Relaxed structures: CaSnPb2

The amount of Sr in CaSnPb2 was varied, by putting it in place of one Ca atom in cells of 32 and 16 atoms. In each cell the atoms and the lattice relaxed.

CaSnPb2 (P4/mmm), relaxed in PBEsol (VASP):
{"group": "P4/mmm", "cell": {"a": 4.808, "c": 4.819}, "sites": [["Ca", "1a", 0, 0, 0], ["Pb", "2e", 0, 0.5, 0.5], ["Sn", "1c", 0.5, 0.5, 0]]}

CaSnPb2 (P4/mmm), relaxed in LDA (SIESTA):
{"group": "P4/mmm", "cell": {"a": 4.765, "c": 4.767}, "sites": [["Ca", "1a", 0, 0, 0], ["Pb", "2e", 0, 0.5, 0.5], ["Sn", "1c", 0.5, 0.5, 0]]}

Sr substituting for Ca in CaSnPb2 (P4/mmm), 12.5% Sr, relaxed in r2SCAN (VASP):
{"group": "I4/mmm", "cell": {"a": 13.782, "c": 9.769}, "sites": [["Ca", "2b", 0, 0, 0.5], ["Ca", "4c", 0, 0.5, 0], ["Ca", "8h", 0.2481, 0.2481, 0], ["Pb", "16k", 0.1249, 0.3751, 0.25], ["Pb", "16m", 0.1263, 0.1263, 0.2548], ["Sn", "8i", 0, 0.2535, 0], ["Sn", "8j", 0, 0.2498, 0.5], ["Sr", "2a", 0, 0, 0]]}

Sr substituting for Ca in CaSnPb2 (P4/mmm), 12.5% Sr, relaxed in PBEsol (VASP):
{"group": "I4/mmm", "cell": {"a": 13.629, "c": 9.639}, "sites": [["Ca", "2b", 0, 0, 0.5], ["Ca", "4c", 0, 0.5, 0], ["Ca", "8h", 0.2485, 0.2485, 0], ["Pb", "16k", 0.1249, 0.3751, 0.25], ["Pb", "16m", 0.1261, 0.1261, 0.2542], ["Sn", "8i", 0, 0.2529, 0], ["Sn", "8j", 0, 0.2501, 0.5], ["Sr", "2a", 0, 0, 0]]}

Sr substituting for Ca in CaSnPb2 (P4/mmm), 12.5% Sr, relaxed in LDA (SIESTA):
{"group": "I4/mmm", "cell": {"a": 13.506, "c": 9.546}, "sites": [["Ca", "2b", 0, 0, 0.5], ["Ca", "4c", 0, 0.5, 0], ["Ca", "8h", 0.2485, 0.2485, 0], ["Pb", "16k", 0.1248, 0.3752, 0.25], ["Pb", "16m", 0.1262, 0.1262, 0.2542], ["Sn", "8i", 0, 0.253, 0], ["Sn", "8j", 0, 0.2502, 0.5], ["Sr", "2a", 0, 0, 0]]}

Sr substituting for Ca in CaSnPb2 (P4/mmm), 25% Sr, relaxed in r2SCAN (VASP):
{"group": "I4/mmm", "cell": {"a": 9.783, "c": 9.77}, "sites": [["Ca", "2b", 0, 0, 0.5], ["Ca", "4c", 0, 0.5, 0], ["Pb", "16n", 0, 0.2524, 0.2539], ["Sn", "8h", 0.2465, 0.2465, 0.5], ["Sr", "2a", 0, 0, 0]]}

Sr substituting for Ca in CaSnPb2 (P4/mmm), 25% Sr, relaxed in PBEsol (VASP):
{"group": "I4/mmm", "cell": {"a": 9.664, "c": 9.658}, "sites": [["Ca", "2b", 0, 0, 0.5], ["Ca", "4c", 0, 0.5, 0], ["Pb", "16n", 0, 0.2521, 0.2529], ["Sn", "8h", 0.2472, 0.2472, 0.5], ["Sr", "2a", 0, 0, 0]]}

Sr substituting for Ca in CaSnPb2 (P4/mmm), 25% Sr, relaxed in LDA (SIESTA):
{"group": "I4/mmm", "cell": {"a": 9.581, "c": 9.567}, "sites": [["Ca", "2b", 0, 0, 0.5], ["Ca", "4c", 0, 0.5, 0], ["Pb", "16n", 0, 0.2521, 0.253], ["Sn", "8h", 0.2471, 0.2471, 0.5], ["Sr", "2a", 0, 0, 0]]}
